Relaxed structures: FeTeS

Films of FeTeS were cut with (010) or (100) faces. Each has the bulk's composition, and bare surfaces. Indices refer to the conventional cell of the ordered crystal (Pmn21). The in-plane lattice was held at the bulk's, and all atoms relaxed.

The (010) surface of FeTeS (Pmn21), 9.6 Å film, relaxed in PBEsol (VASP) (doubtful):
12
Lattice="5.7732 0 0 0 3.6102 0 0 0 22.2501" pbc="T T F"
Te 1.822 0 6.34
Fe 0.065 0 7.966
S 3.742 0 8.562
S 0.843 1.805 8.864
Fe 2.907 1.805 9.766
Te 5.053 1.805 10.974
Te 2.166 0 11.276
Fe 0.02 0 12.484
S 3.73 0 13.386
S 0.856 1.805 13.688
Fe 2.952 1.805 14.284
Te 4.709 1.805 15.91

The (100) surface of FeTeS (Pmn21), 9.0 Å film, relaxed in PBEsol (VASP) (doubtful):
15
Lattice="4.7763 0 0 0 5.7732 0 0 0 20.2206" pbc="T T F"
Te 1 2.028 6.325
S 3.796 3.753 6.67
Fe 4.548 5.752 6.852
Fe 2.558 2.842 8.302
Te 1.407 4.991 8.336
S 3.447 0.839 8.397
Te 1.024 2.13 10.11
S 3.715 3.653 10.11
Fe 4.583 5.763 10.11
S 3.447 0.839 11.824
Fe 2.558 2.842 11.919
Te 1.407 4.991 11.885
Fe 4.548 5.752 13.368
S 3.796 3.753 13.551
Te 1 2.028 13.896
